Crystal record: Ti3Ir2RhIn3 (P-62m)

This crystal was modelled from Zr3Ir2RhAl3 (P-62m) by replacing Al by In, then replacing Zr by Ti.

Method
Our DFT code relaxed the cell in r2SCAN, with our DFT code's soft PAW datasets, plane waves to 500 eV, Gaussian smearing of 0.1 eV. A copy was also relaxed with the hybrid HSE06 (our DFT code), PBEsol (our DFT code) and the machine-learned potential PET-MAD-S 1.6.

Computing times, on virtual CPUs of a shared AMD EPYC server
Method | k-points | One run
r2SCAN (our DFT code) | 5×5×11 | 61 s on 1 CPU
r2SCAN (VASP) | 5×5×11 | not given
PBEsol (our DFT code) | 5×5×11 | 31 s on 1 CPU
rMS-RPBEl (VASP) | 5×5×11 | not given
r2SCAN+SOC (our DFT code) | 5×5×11 | 1.8 min on 1 CPU
HSE06 (our DFT code) | 5×5×10 | 55 s on 6 CPUs
PET-MAD-S 1.6 | n/a | under 1 s on 1 CPU
PBEsol+DMFT (w2dynamics) | 12×6×6 | not given
One run is the wall time to compute the 9-atom cell from scratch, at fixed geometry with those k-points, plus any analysis of its bands, orbitals and charges, which differs between methods. DMFT's k-points and times are for primitive cells, which can have fewer atoms, and one run covers its bands and all the iterations of its loop.

HSE06 tends to make a metal's bands too wide and its moments too large, so a GGA is often nearer to measurement. The density of states is a broadened average over interpolated bands, and can be 20% or more from the value at the Fermi level itself. A review of the runs doubts the density of states, as the average over energy may be far from the value at the Fermi level itself, and can even change the other way.

Structure
The crystal is hexagonal, P-62m (No. 189), with a = 7.575 Å, c = 3.058 Å. Its sites are In 3g (0, 0.2845, 1/2); Ti 3f (0, 0.6118, 0); Rh 1a (0, 0, 0); Ir 2d (1/3, 2/3, 1/2).

Stability
At 0 K, PET-MAD-S 1.6 finds no imaginary vibration in a supercell of 36 atoms.

Properties
Method | Formation energy (eV/atom) | Volume per atom (Å³) | Bulk modulus (GPa) | Density of states within 0.4 eV of E_F (states/eV per atom)
r2SCAN | −0.602 | 16.88 | n/a | 0.50
HSE06 | −0.671 | 16.73 | n/a | 0.20
PBEsol | −0.521 | 16.53 | n/a | 0.65
PET-MAD-S 1.6 | −0.575 | 16.85 | 148 | n/a

It has no band gap in r2SCAN, and the states at the Fermi level are mainly Ti d. It has none in HSE06 either. Dynamical mean-field theory (PBEsol+DMFT in w2dynamics; U = 4.5 eV and J = 0.67 eV on Rh d; U = 3.7 eV and J = 0.57 eV on Ti d) describes the paramagnet at 600 K. Such results depend on U and J. The paramagnet is a Fermi liquid. It has a mass enhancement of 1.1 and no large unscreened d moment.